Relaxed structures: LiNbF6

In LiNbF6, one Nb atom in 4 was replaced by Mo, Ru or Ta. All runs used one cell of 32 atoms, in which the atoms and the lattice relaxed.

Mo substituting for Nb in LiNbF6 (R-3), 1 in 4, spin-polarized, relaxed in PBEsol (VASP):
{"group": "R-3", "cell": {"a": 11.027, "c": 13.492}, "sites": [["F", "18f", 0.0047, 0.2365, 0.2522], ["F", "18f", 0.0054, 0.7371, 0.2515], ["F", "18f", 0.0661, 0.1633, 0.9221], ["F", "18f", 0.0695, 0.898, 0.4145], ["Li", "3b", 0, 0, 0.5], ["Li", "9d", 0, 0.5, 0.5], ["Mo", "3a", 0, 0, 0], ["Nb", "9e", 0, 0.5, 0]]}

Ru substituting for Nb in LiNbF6 (R-3), 1 in 4, spin-polarized, relaxed in PBEsol (VASP):
{"group": "R-3", "cell": {"a": 10.672, "c": 13.557}, "sites": [["F", "18f", 0.0037, 0.7889, 0.2526], ["F", "18f", 0.0045, 0.2894, 0.2519], ["F", "18f", 0.0335, 0.8765, 0.9204], ["F", "18f", 0.0477, 0.171, 0.4142], ["Li", "3b", 0, 0, 0.5], ["Li", "9d", 0, 0.5, 0.5], ["Nb", "9e", 0, 0.5, 0], ["Ru", "3a", 0, 0, 0]]}

Ta substituting for Nb in LiNbF6 (R-3), 1 in 4, relaxed in PBEsol (VASP) (doubtful):
{"group": "R-3", "cell": {"a": 11.016, "c": 13.572}, "sites": [["F", "18f", 0.0048, 0.2685, 0.2526], ["F", "18f", 0.0051, 0.7686, 0.2523], ["F", "18f", 0.0648, 0.9024, 0.9187], ["F", "18f", 0.07, 0.1716, 0.4143], ["Li", "3b", 0, 0, 0.5], ["Li", "9d", 0, 0.5, 0.5], ["Nb", "9e", 0, 0.5, 0], ["Ta", "3a", 0, 0, 0]]}
